Relaxed structures: WMoSeSTe2

A uniaxial stress strained WMoSeSTe2 along [11-20]. Positive strain is tensile. Indices refer to the conventional cell of the ordered crystal (P3m1). The atoms and the rest of the lattice relaxed, so that the only stress is the imposed one.

WMoSeSTe2 (P3m1), -1.6% uniaxial strain along [11-20], relaxed in rev-vdW-DF2 (VASP):
{"group": "Cm", "cell": {"a": 5.877, "b": 3.328, "c": 13.353, "beta": 90.0}, "sites": [["Mo", "2a", 0.0004, 0, 0.7361], ["S", "2a", 0.1683, 0.5, 0.6258], ["Se", "2a", 0.4983, 0.5, 0.1229], ["Te", "2a", 0.1683, 0.5, 0.8792], ["Te", "2a", 0.4984, 0.5, 0.3895], ["W", "2a", 0.1664, 0.5, 0.2465]]}

WMoSeSTe2 (P3m1), -0.8% uniaxial strain along [11-20], relaxed in rev-vdW-DF2 (VASP):
{"group": "Cm", "cell": {"a": 5.868, "b": 3.356, "c": 13.336, "beta": 90.0}, "sites": [["Mo", "2a", 0.0001, 0, 0.2639], ["S", "2a", 0.1675, 0.5, 0.3741], ["Se", "2a", 0.4992, 0.5, 0.877], ["Te", "2a", 0.1674, 0.5, 0.1209], ["Te", "2a", 0.4992, 0.5, 0.6106], ["W", "2a", 0.1666, 0.5, 0.7535]]}

WMoSeSTe2 (P3m1), +0.8% uniaxial strain along [11-20], relaxed in rev-vdW-DF2 (VASP):
{"group": "Cm", "cell": {"a": 5.85, "b": 3.41, "c": 13.292, "beta": 90.01}, "sites": [["Mo", "2a", 0, 0, 0.264], ["S", "2a", 0.3341, 0, 0.374], ["Se", "2a", 0.4993, 0.5, 0.8768], ["Te", "2a", 0.3341, 0, 0.1211], ["Te", "2a", 0.4992, 0.5, 0.6108], ["W", "2a", 0.3333, 0, 0.7534]]}

WMoSeSTe2 (P3m1), +1.6% uniaxial strain along [11-20], relaxed in rev-vdW-DF2 (VASP):
{"group": "Cm", "cell": {"a": 5.84, "b": 3.437, "c": 13.277, "beta": 90.0}, "sites": [["Mo", "2a", 0.0003, 0, 0.7362], ["S", "2a", 0.335, 0, 0.6263], ["Se", "2a", 0.4982, 0.5, 0.1233], ["Te", "2a", 0.335, 0, 0.8788], ["Te", "2a", 0.4983, 0.5, 0.3889], ["W", "2a", 0.3331, 0, 0.2465]]}

WMoSeSTe2 (P3m1), +1.6% uniaxial strain along [11-20], other dimensions held, relaxed in rev-vdW-DF2 (VASP):
{"group": "Cm", "cell": {"a": 5.859, "b": 3.437, "c": 13.318, "beta": 90.0}, "sites": [["Mo", "2a", 0.0005, 0, 0.7362], ["S", "2a", 0.335, 0, 0.6267], ["Se", "2a", 0.4983, 0.5, 0.1239], ["Te", "2a", 0.3349, 0, 0.8783], ["Te", "2a", 0.4984, 0.5, 0.3884], ["W", "2a", 0.3329, 0, 0.2465]]}
